Relaxed structures: Mo3S5Se

In Mo3S5Se, every Mo atom was replaced by V, W or Re. Each began in the structure of Mo3S5Se, and the atoms and the lattice relaxed within its symmetry.

Mo3S5Se (P3m1), relaxed in LDA (GPAW):
{"group": "P3m1", "cell": {"a": 3.144, "c": 18.087}, "sites": [["Mo", "1a", 0, 0, 0.3342], ["Mo", "1b", "1/3", "2/3", 0.0064], ["Mo", "1c", "2/3", "1/3", 0.6634], ["S", "1a", 0, 0, 0.0909], ["S", "1b", "1/3", "2/3", 0.578], ["S", "1b", "1/3", "2/3", 0.7487], ["S", "1c", "2/3", "1/3", 0.2488], ["S", "1c", "2/3", "1/3", 0.4194], ["Se", "1a", 0, 0, 0.9121]]}

Mo3S5Se (P3m1), relaxed in optPBE-vdW (VASP):
{"group": "P3m1", "cell": {"a": 3.227, "c": 19.199}, "sites": [["Mo", "1a", 0, 0, 0.3343], ["Mo", "1b", "1/3", "2/3", 0.0063], ["Mo", "1c", "2/3", "1/3", 0.6634], ["S", "1a", 0, 0, 0.0869], ["S", "1b", "1/3", "2/3", 0.5819], ["S", "1b", "1/3", "2/3", 0.7448], ["S", "1c", "2/3", "1/3", 0.2528], ["S", "1c", "2/3", "1/3", 0.4156], ["Se", "1a", 0, 0, 0.916]]}

Mo3S5Se (P3m1), relaxed in r2SCAN+D3(BJ)-ATM (our DFT code):
{"group": "P3m1", "cell": {"a": 3.197, "c": 18.827}, "sites": [["Mo", "1a", 0, 0, 0.3342], ["Mo", "1b", "1/3", "2/3", 0.0061], ["Mo", "1c", "2/3", "1/3", 0.6635], ["S", "1a", 0, 0, 0.0875], ["S", "1b", "1/3", "2/3", 0.5813], ["S", "1b", "1/3", "2/3", 0.7456], ["S", "1c", "2/3", "1/3", 0.2521], ["S", "1c", "2/3", "1/3", 0.4163], ["Se", "1a", 0, 0, 0.9155]]}

Mo3S5Se (P3m1), relaxed in HSE06+D3(BJ) (our DFT code):
{"group": "P3m1", "cell": {"a": 3.135, "c": 17.882}, "sites": [["Mo", "1a", 0, 0, 0.3342], ["Mo", "1b", "1/3", "2/3", 0.0059], ["Mo", "1c", "2/3", "1/3", 0.6639], ["S", "1a", 0, 0, 0.0914], ["S", "1b", "1/3", "2/3", 0.5776], ["S", "1b", "1/3", "2/3", 0.7501], ["S", "1c", "2/3", "1/3", 0.2479], ["S", "1c", "2/3", "1/3", 0.4203], ["Se", "1a", 0, 0, 0.9107]]}

V3S5Se (P3m1), spin-polarized, relaxed in rVV10 (our DFT code):
{"group": "P3m1", "cell": {"a": 3.24, "c": 18.102}, "sites": [["S", "1a", 0, 0, 0.0884], ["S", "1b", "1/3", "2/3", 0.5802], ["S", "1b", "1/3", "2/3", 0.7444], ["S", "1c", "2/3", "1/3", 0.2515], ["S", "1c", "2/3", "1/3", 0.4156], ["Se", "1a", 0, 0, 0.916], ["V", "1a", 0, 0, 0.3338], ["V", "1b", "1/3", "2/3", 0.0095], ["V", "1c", "2/3", "1/3", 0.6624]]}

V3S5Se (P3m1), spin-polarized, relaxed in optPBE-vdW (VASP):
{"group": "P3m1", "cell": {"a": 3.228, "c": 18.522}, "sites": [["S", "1a", 0, 0, 0.0866], ["S", "1b", "1/3", "2/3", 0.5823], ["S", "1b", "1/3", "2/3", 0.7425], ["S", "1c", "2/3", "1/3", 0.2532], ["S", "1c", "2/3", "1/3", 0.4133], ["Se", "1a", 0, 0, 0.9185], ["V", "1a", 0, 0, 0.3335], ["V", "1b", "1/3", "2/3", 0.0095], ["V", "1c", "2/3", "1/3", 0.6624]]}

V3S5Se (P3m1), spin-polarized, relaxed in r2SCAN+D3(BJ)-ATM (our DFT code):
{"group": "P3m1", "cell": {"a": 3.2, "c": 18.274}, "sites": [["S", "1a", 0, 0, 0.0868], ["S", "1b", "1/3", "2/3", 0.5826], ["S", "1b", "1/3", "2/3", 0.7436], ["S", "1c", "2/3", "1/3", 0.2524], ["S", "1c", "2/3", "1/3", 0.4134], ["Se", "1a", 0, 0, 0.9183], ["V", "1a", 0, 0, 0.333], ["V", "1b", "1/3", "2/3", 0.0088], ["V", "1c", "2/3", "1/3", 0.6631]]}

V3S5Se (P3m1), spin-polarized, relaxed in HSE06+D3(BJ) (our DFT code):
{"group": "P3m1", "cell": {"a": 3.137, "c": 17.483}, "sites": [["S", "1a", 0, 0, 0.089], ["S", "1b", "1/3", "2/3", 0.58], ["S", "1b", "1/3", "2/3", 0.7475], ["S", "1c", "2/3", "1/3", 0.2497], ["S", "1c", "2/3", "1/3", 0.4173], ["Se", "1a", 0, 0, 0.9136], ["V", "1a", 0, 0, 0.3337], ["V", "1b", "1/3", "2/3", 0.0074], ["V", "1c", "2/3", "1/3", 0.6639]]}

W3S5Se (P3m1), relaxed in rVV10 (our DFT code):
{"group": "P3m1", "cell": {"a": 3.238, "c": 18.83}, "sites": [["S", "1a", 0, 0, 0.0893], ["S", "1b", "1/3", "2/3", 0.5796], ["S", "1b", "1/3", "2/3", 0.747], ["S", "1c", "2/3", "1/3", 0.2506], ["S", "1c", "2/3", "1/3", 0.418], ["Se", "1a", 0, 0, 0.9134], ["W", "1a", 0, 0, 0.3343], ["W", "1b", "1/3", "2/3", 0.0063], ["W", "1c", "2/3", "1/3", 0.6634]]}

W3S5Se (P3m1), relaxed in optPBE-vdW (VASP):
{"group": "P3m1", "cell": {"a": 3.226, "c": 19.313}, "sites": [["S", "1a", 0, 0, 0.0868], ["S", "1b", "1/3", "2/3", 0.5821], ["S", "1b", "1/3", "2/3", 0.7448], ["S", "1c", "2/3", "1/3", 0.2529], ["S", "1c", "2/3", "1/3", 0.4156], ["Se", "1a", 0, 0, 0.916], ["W", "1a", 0, 0, 0.3343], ["W", "1b", "1/3", "2/3", 0.0061], ["W", "1c", "2/3", "1/3", 0.6634]]}

W3S5Se (P3m1), relaxed in r2SCAN+D3(BJ)-ATM (our DFT code):
{"group": "P3m1", "cell": {"a": 3.194, "c": 18.956}, "sites": [["S", "1a", 0, 0, 0.0872], ["S", "1b", "1/3", "2/3", 0.5816], ["S", "1b", "1/3", "2/3", 0.7454], ["S", "1c", "2/3", "1/3", 0.2523], ["S", "1c", "2/3", "1/3", 0.4161], ["Se", "1a", 0, 0, 0.9156], ["W", "1a", 0, 0, 0.3343], ["W", "1b", "1/3", "2/3", 0.006], ["W", "1c", "2/3", "1/3", 0.6635]]}

W3S5Se (P3m1), relaxed in HSE06+D3(BJ) (our DFT code):
{"group": "P3m1", "cell": {"a": 3.142, "c": 17.961}, "sites": [["S", "1a", 0, 0, 0.0915], ["S", "1b", "1/3", "2/3", 0.5775], ["S", "1b", "1/3", "2/3", 0.7504], ["S", "1c", "2/3", "1/3", 0.2477], ["S", "1c", "2/3", "1/3", 0.4206], ["Se", "1a", 0, 0, 0.9104], ["W", "1a", 0, 0, 0.3342], ["W", "1b", "1/3", "2/3", 0.0057], ["W", "1c", "2/3", "1/3", 0.664]]}

Re3S5Se (P3m1), unstable to distortion according to a learned potential, relaxed in rVV10 (our DFT code):
{"group": "P3m1", "cell": {"a": 3.294, "c": 18.131}, "sites": [["Re", "1a", 0, 0, 0.3352], ["Re", "1b", "1/3", "2/3", 0.0091], ["Re", "1c", "2/3", "1/3", 0.6618], ["S", "1a", 0, 0, 0.0896], ["S", "1b", "1/3", "2/3", 0.5797], ["S", "1b", "1/3", "2/3", 0.7456], ["S", "1c", "2/3", "1/3", 0.2528], ["S", "1c", "2/3", "1/3", 0.4174], ["Se", "1a", 0, 0, 0.9106]]}

Re3S5Se (P3m1), unstable to distortion according to a learned potential, relaxed in LDA (GPAW) (doubtful: it relaxed to a cell whose proportions differ from the given one's by over 8%):
{"group": "P3m1", "cell": {"a": 3.075, "c": 18.404}, "sites": [["Re", "1a", 0, 0, 0.3355], ["Re", "1b", "1/3", "2/3", 0.0091], ["Re", "1c", "2/3", "1/3", 0.662], ["S", "1a", 0, 0, 0.0914], ["S", "1b", "1/3", "2/3", 0.5757], ["S", "1b", "1/3", "2/3", 0.7478], ["S", "1c", "2/3", "1/3", 0.2499], ["S", "1c", "2/3", "1/3", 0.422], ["Se", "1a", 0, 0, 0.9085]]}

Re3S5Se (P3m1), unstable to distortion according to a learned potential, relaxed in optPBE-vdW (VASP):
{"group": "P3m1", "cell": {"a": 3.303, "c": 18.432}, "sites": [["Re", "1a", 0, 0, 0.335], ["Re", "1b", "1/3", "2/3", 0.0076], ["Re", "1c", "2/3", "1/3", 0.6631], ["S", "1a", 0, 0, 0.0861], ["S", "1b", "1/3", "2/3", 0.5832], ["S", "1b", "1/3", "2/3", 0.7443], ["S", "1c", "2/3", "1/3", 0.2549], ["S", "1c", "2/3", "1/3", 0.415], ["Se", "1a", 0, 0, 0.9128]]}

Re3S5Se (P3m1), unstable to distortion according to a learned potential, relaxed in r2SCAN+D3(BJ)-ATM (our DFT code):
{"group": "P3m1", "cell": {"a": 3.299, "c": 17.932}, "sites": [["Re", "1a", 0, 0, 0.3347], ["Re", "1b", "1/3", "2/3", 0.0067], ["Re", "1c", "2/3", "1/3", 0.6634], ["S", "1a", 0, 0, 0.0856], ["S", "1b", "1/3", "2/3", 0.5834], ["S", "1b", "1/3", "2/3", 0.7436], ["S", "1c", "2/3", "1/3", 0.2547], ["S", "1c", "2/3", "1/3", 0.4147], ["Se", "1a", 0, 0, 0.9151]]}

Re3S5Se (P3m1), unstable to distortion according to a learned potential, relaxed in HSE06+D3(BJ) (our DFT code):
{"group": "P3m1", "cell": {"a": 3.2, "c": 17.336}, "sites": [["Re", "1a", 0, 0, 0.3355], ["Re", "1b", "1/3", "2/3", 0.0083], ["Re", "1c", "2/3", "1/3", 0.6622], ["S", "1a", 0, 0, 0.0914], ["S", "1b", "1/3", "2/3", 0.5782], ["S", "1b", "1/3", "2/3", 0.7476], ["S", "1c", "2/3", "1/3", 0.2512], ["S", "1c", "2/3", "1/3", 0.4196], ["Se", "1a", 0, 0, 0.9081]]}

V3S5Se (P3m1), held on the lattice of Mo3S5Se, spin-polarized, relaxed in r2SCAN+D3(BJ) (our DFT code):
{"group": "P3m1", "cell": {"a": 3.192, "c": 18.604}, "sites": [["S", "1a", 0, 0, 0.0857], ["S", "1b", "1/3", "2/3", 0.5839], ["S", "1b", "1/3", "2/3", 0.7425], ["S", "1c", "2/3", "1/3", 0.2535], ["S", "1c", "2/3", "1/3", 0.412], ["Se", "1a", 0, 0, 0.9197], ["V", "1a", 0, 0, 0.3328], ["V", "1b", "1/3", "2/3", 0.0088], ["V", "1c", "2/3", "1/3", 0.6632]]}

V3S5Se (P3m1), held on the lattice of Mo3S5Se, spin-polarized, relaxed in rVV10 (our DFT code):
{"group": "P3m1", "cell": {"a": 3.241, "c": 18.697}, "sites": [["S", "1a", 0, 0, 0.0868], ["S", "1b", "1/3", "2/3", 0.5823], ["S", "1b", "1/3", "2/3", 0.7418], ["S", "1c", "2/3", "1/3", 0.2534], ["S", "1c", "2/3", "1/3", 0.4129], ["Se", "1a", 0, 0, 0.9193], ["V", "1a", 0, 0, 0.3333], ["V", "1b", "1/3", "2/3", 0.0101], ["V", "1c", "2/3", "1/3", 0.662]]}

V3S5Se (P3m1), held on the lattice of Mo3S5Se, spin-polarized, relaxed in optPBE-vdW (VASP):
{"group": "P3m1", "cell": {"a": 3.227, "c": 19.197}, "sites": [["S", "1a", 0, 0, 0.0848], ["S", "1b", "1/3", "2/3", 0.5846], ["S", "1b", "1/3", "2/3", 0.7397], ["S", "1c", "2/3", "1/3", 0.2553], ["S", "1c", "2/3", "1/3", 0.4103], ["Se", "1a", 0, 0, 0.9222], ["V", "1a", 0, 0, 0.3329], ["V", "1b", "1/3", "2/3", 0.0101], ["V", "1c", "2/3", "1/3", 0.6621]]}

V3S5Se (P3m1), held on the lattice of Mo3S5Se, spin-polarized, relaxed in r2SCAN+D3(BJ)-ATM (our DFT code):
{"group": "P3m1", "cell": {"a": 3.196, "c": 18.831}, "sites": [["S", "1a", 0, 0, 0.0848], ["S", "1b", "1/3", "2/3", 0.5848], ["S", "1b", "1/3", "2/3", 0.7416], ["S", "1c", "2/3", "1/3", 0.2544], ["S", "1c", "2/3", "1/3", 0.411], ["Se", "1a", 0, 0, 0.9208], ["V", "1a", 0, 0, 0.3327], ["V", "1b", "1/3", "2/3", 0.0087], ["V", "1c", "2/3", "1/3", 0.6632]]}

V3S5Se (P3m1), held on the lattice of Mo3S5Se, spin-polarized, relaxed in HSE06+D3(BJ) (our DFT code):
{"group": "P3m1", "cell": {"a": 3.135, "c": 17.881}, "sites": [["S", "1a", 0, 0, 0.0872], ["S", "1b", "1/3", "2/3", 0.5818], ["S", "1b", "1/3", "2/3", 0.7461], ["S", "1c", "2/3", "1/3", 0.2514], ["S", "1c", "2/3", "1/3", 0.4157], ["Se", "1a", 0, 0, 0.9151], ["V", "1a", 0, 0, 0.3336], ["V", "1b", "1/3", "2/3", 0.0071], ["V", "1c", "2/3", "1/3", 0.664]]}
